Relaxed structures: PtS

In PtS, a fraction x of the Pt atoms was replaced by Ni. Every composition used one cell of 8 atoms with 4 of these sites, and the atoms and the lattice relaxed.

PtS (P42/mmc), relaxed in r2SCAN (VASP):
{"group": "P4_2/mmc", "cell": {"a": 3.496, "c": 6.111}, "sites": [["Pt", "2c", 0, 0.5, 0], ["S", "2e", 0, 0, 0.25]]}

NiPt3S4 (Fmmm), relaxed in PBEsol (VASP):
{"group": "Fmmm", "cell": {"a": 6.731, "b": 6.949, "c": 12.007}, "sites": [["Ni", "4a", 0, 0, 0], ["Pt", "4b", 0, 0, 0.5], ["Pt", "8f", 0.25, 0.25, 0.25], ["S", "16n", 0.2411, 0, 0.1232]]}

NiPtS2 (I4122), relaxed in PBEsol (VASP):
{"group": "I4_122", "cell": {"a": 4.764, "c": 11.856}, "sites": [["Ni", "4b", 0, 0, 0.5], ["Pt", "4a", 0, 0, 0], ["S", "8f", 0.2316, 0.75, 0.625]]}

Ni3PtS4 (Fmmm), relaxed in PBEsol (VASP):
{"group": "Fmmm", "cell": {"a": 6.5, "b": 6.778, "c": 11.634}, "sites": [["Ni", "4a", 0, 0, 0], ["Ni", "8f", 0.25, 0.25, 0.25], ["Pt", "4b", 0, 0, 0.5], ["S", "16m", 0, 0.2406, 0.1272]]}

NiS (P42/mmc), relaxed in r2SCAN (VASP):
{"group": "P4_2/mmc", "cell": {"a": 3.29, "c": 5.765}, "sites": [["Ni", "2c", 0, 0.5, 0], ["S", "2e", 0, 0, 0.25]]}
